Relaxed structures: Ti4TaAl5

Biaxial strain was applied to Ti4TaAl5 in the (001) plane. Positive strain is tensile. The atoms and the rest of the lattice relaxed, so that the only stress is the imposed one.

Ti4TaAl5 (P4/mmm), relaxed in PBEsol (VASP):
{"group": "P4/mmm", "cell": {"a": 2.796, "c": 20.323}, "sites": [["Al", "1d", 0.5, 0.5, 0.5], ["Al", "2h", 0.5, 0.5, 0.1026], ["Al", "2h", 0.5, 0.5, 0.3016], ["Ta", "1a", 0, 0, 0], ["Ti", "2g", 0, 0, 0.203], ["Ti", "2g", 0, 0, 0.4005]]}

Ti4TaAl5 (P4/mmm), -1.6% biaxial strain in the (001) plane, relaxed in r2SCAN (VASP):
{"group": "P4/mmm", "cell": {"a": 2.767, "c": 20.739}, "sites": [["Al", "1d", 0.5, 0.5, 0.5], ["Al", "2h", 0.5, 0.5, 0.1022], ["Al", "2h", 0.5, 0.5, 0.3013], ["Ta", "1a", 0, 0, 0], ["Ti", "2g", 0, 0, 0.2028], ["Ti", "2g", 0, 0, 0.3998]]}

Ti4TaAl5 (P4/mmm), -1.6% biaxial strain in the (001) plane, relaxed in PBEsol (VASP):
{"group": "P4/mmm", "cell": {"a": 2.751, "c": 20.644}, "sites": [["Al", "1d", 0.5, 0.5, 0.5], ["Al", "2h", 0.5, 0.5, 0.1025], ["Al", "2h", 0.5, 0.5, 0.3014], ["Ta", "1a", 0, 0, 0], ["Ti", "2g", 0, 0, 0.2031], ["Ti", "2g", 0, 0, 0.3998]]}

Ti4TaAl5 (P4/mmm), -0.8% biaxial strain in the (001) plane, relaxed in r2SCAN (VASP):
{"group": "P4/mmm", "cell": {"a": 2.79, "c": 20.584}, "sites": [["Al", "1d", 0.5, 0.5, 0.5], ["Al", "2h", 0.5, 0.5, 0.1021], ["Al", "2h", 0.5, 0.5, 0.3013], ["Ta", "1a", 0, 0, 0], ["Ti", "2g", 0, 0, 0.2026], ["Ti", "2g", 0, 0, 0.4002]]}

Ti4TaAl5 (P4/mmm), -0.8% biaxial strain in the (001) plane, relaxed in PBEsol (VASP):
{"group": "P4/mmm", "cell": {"a": 2.774, "c": 20.496}, "sites": [["Al", "1d", 0.5, 0.5, 0.5], ["Al", "2h", 0.5, 0.5, 0.1026], ["Al", "2h", 0.5, 0.5, 0.3015], ["Ta", "1a", 0, 0, 0], ["Ti", "2g", 0, 0, 0.2031], ["Ti", "2g", 0, 0, 0.3999]]}

Ti4TaAl5 (P4/mmm), +0.8% biaxial strain in the (001) plane, relaxed in r2SCAN (VASP):
{"group": "P4/mmm", "cell": {"a": 2.835, "c": 20.283}, "sites": [["Al", "1d", 0.5, 0.5, 0.5], ["Al", "2h", 0.5, 0.5, 0.1022], ["Al", "2h", 0.5, 0.5, 0.3015], ["Ta", "1a", 0, 0, 0], ["Ti", "2g", 0, 0, 0.2024], ["Ti", "2g", 0, 0, 0.401]]}

Ti4TaAl5 (P4/mmm), +0.8% biaxial strain in the (001) plane, relaxed in PBEsol (VASP):
{"group": "P4/mmm", "cell": {"a": 2.819, "c": 20.162}, "sites": [["Al", "1d", 0.5, 0.5, 0.5], ["Al", "2h", 0.5, 0.5, 0.1027], ["Al", "2h", 0.5, 0.5, 0.3018], ["Ta", "1a", 0, 0, 0], ["Ti", "2g", 0, 0, 0.2031], ["Ti", "2g", 0, 0, 0.4009]]}

Ti4TaAl5 (P4/mmm), +1.6% biaxial strain in the (001) plane, relaxed in r2SCAN (VASP):
{"group": "P4/mmm", "cell": {"a": 2.857, "c": 20.135}, "sites": [["Al", "1d", 0.5, 0.5, 0.5], ["Al", "2h", 0.5, 0.5, 0.1022], ["Al", "2h", 0.5, 0.5, 0.3015], ["Ta", "1a", 0, 0, 0], ["Ti", "2g", 0, 0, 0.2022], ["Ti", "2g", 0, 0, 0.401]]}

Ti4TaAl5 (P4/mmm), +1.6% biaxial strain in the (001) plane, relaxed in PBEsol (VASP):
{"group": "P4/mmm", "cell": {"a": 2.841, "c": 20.002}, "sites": [["Al", "1d", 0.5, 0.5, 0.5], ["Al", "2h", 0.5, 0.5, 0.1027], ["Al", "2h", 0.5, 0.5, 0.3018], ["Ta", "1a", 0, 0, 0], ["Ti", "2g", 0, 0, 0.203], ["Ti", "2g", 0, 0, 0.4011]]}

Ti4TaAl5 (P4/mmm), +1.6% biaxial strain in the (001) plane, other dimensions held, relaxed in r2SCAN (VASP):
{"group": "P4/mmm", "cell": {"a": 2.857, "c": 20.431}, "sites": [["Al", "1d", 0.5, 0.5, 0.5], ["Al", "2h", 0.5, 0.5, 0.1019], ["Al", "2h", 0.5, 0.5, 0.3013], ["Ta", "1a", 0, 0, 0], ["Ti", "2g", 0, 0, 0.2021], ["Ti", "2g", 0, 0, 0.4009]]}

Ti4TaAl5 (P4/mmm), +1.6% biaxial strain in the (001) plane, other dimensions held, relaxed in PBEsol (VASP):
{"group": "P4/mmm", "cell": {"a": 2.841, "c": 20.324}, "sites": [["Al", "1d", 0.5, 0.5, 0.5], ["Al", "2h", 0.5, 0.5, 0.1023], ["Al", "2h", 0.5, 0.5, 0.3016], ["Ta", "1a", 0, 0, 0], ["Ti", "2g", 0, 0, 0.2028], ["Ti", "2g", 0, 0, 0.4008]]}
